Relaxed structures: AgAuIn2Te8

In AgAuIn2Te8, every In atom was replaced by Ga or Tl. Each began in the structure of AgAuIn2Te8, and the atoms and the lattice relaxed within its symmetry.

AgAuIn2Te8 (P-1), relaxed in PBEsol:
{"group": "P-1", "cell": {"a": 6.763, "b": 6.842, "c": 8.505, "alpha": 107.34, "beta": 108.47, "gamma": 102.93}, "sites": [["Ag", "1a", 0, 0, 0], ["Au", "1h", 0.5, 0.5, 0.5], ["In", "1b", 0, 0, 0.5], ["In", "1e", 0.5, 0.5, 0], ["Te", "2i", 0.0107, 0.3065, 0.8343], ["Te", "2i", 0.0433, 0.3264, 0.3328], ["Te", "2i", 0.4745, 0.1504, 0.1433], ["Te", "2i", 0.4873, 0.2099, 0.6562]]}

AgAuGa2Te8 (P-1), unstable to distortion according to a learned potential, relaxed in HISS (doubtful: it relaxed to a cell whose proportions differ from the given one's by over 8%):
{"group": "P-1", "cell": {"a": 7.172, "b": 7.215, "c": 8.031, "alpha": 105.67, "beta": 105.38, "gamma": 106.72}, "sites": [["Ag", "1a", 0, 0, 0], ["Au", "1b", 0, 0, 0.5], ["Ga", "1e", 0.5, 0.5, 0], ["Ga", "1h", 0.5, 0.5, 0.5], ["Te", "2i", 0.1952, 0.4059, 0.6496], ["Te", "2i", 0.2081, 0.4145, 0.1546], ["Te", "2i", 0.3801, 0.0486, 0.8589], ["Te", "2i", 0.3851, 0.0541, 0.3607]]}

AgAuGa2Te8 (P-1), unstable to distortion according to a learned potential, relaxed in HSE06 (doubtful: it relaxed to a cell whose proportions differ from the given one's by over 8%):
{"group": "P-1", "cell": {"a": 7.112, "b": 7.219, "c": 8.092, "alpha": 106.14, "beta": 106.3, "gamma": 105.73}, "sites": [["Ag", "1a", 0, 0, 0], ["Au", "1b", 0, 0, 0.5], ["Ga", "1e", 0.5, 0.5, 0], ["Ga", "1h", 0.5, 0.5, 0.5], ["Te", "2i", 0.1906, 0.4075, 0.6497], ["Te", "2i", 0.2017, 0.4149, 0.1537], ["Te", "2i", 0.3774, 0.0507, 0.8575], ["Te", "2i", 0.3815, 0.0555, 0.3592]]}

AgAuTl2Te8 (P-1), unstable to distortion according to a learned potential, relaxed in HISS:
{"group": "P-1", "cell": {"a": 6.878, "b": 6.957, "c": 9.234, "alpha": 69.17, "beta": 68.74, "gamma": 78.52}, "sites": [["Ag", "1a", 0, 0, 0], ["Au", "1f", 0.5, 0, 0.5], ["Te", "2i", 0.1147, 0.6568, 0.8856], ["Te", "2i", 0.2194, 0.1746, 0.3432], ["Te", "2i", 0.3311, 0.8082, 0.1902], ["Te", "2i", 0.3385, 0.2313, 0.6933], ["Tl", "1e", 0.5, 0.5, 0], ["Tl", "1g", 0, 0.5, 0.5]]}

AgAuTl2Te8 (P-1), unstable to distortion according to a learned potential, relaxed in HSE06:
{"group": "P-1", "cell": {"a": 6.907, "b": 6.939, "c": 9.262, "alpha": 69.16, "beta": 69.07, "gamma": 79.36}, "sites": [["Ag", "1a", 0, 0, 0], ["Au", "1f", 0.5, 0, 0.5], ["Te", "2i", 0.1108, 0.6612, 0.8826], ["Te", "2i", 0.2202, 0.1691, 0.3415], ["Te", "2i", 0.3284, 0.8157, 0.1899], ["Te", "2i", 0.3339, 0.228, 0.6956], ["Tl", "1e", 0.5, 0.5, 0], ["Tl", "1g", 0, 0.5, 0.5]]}
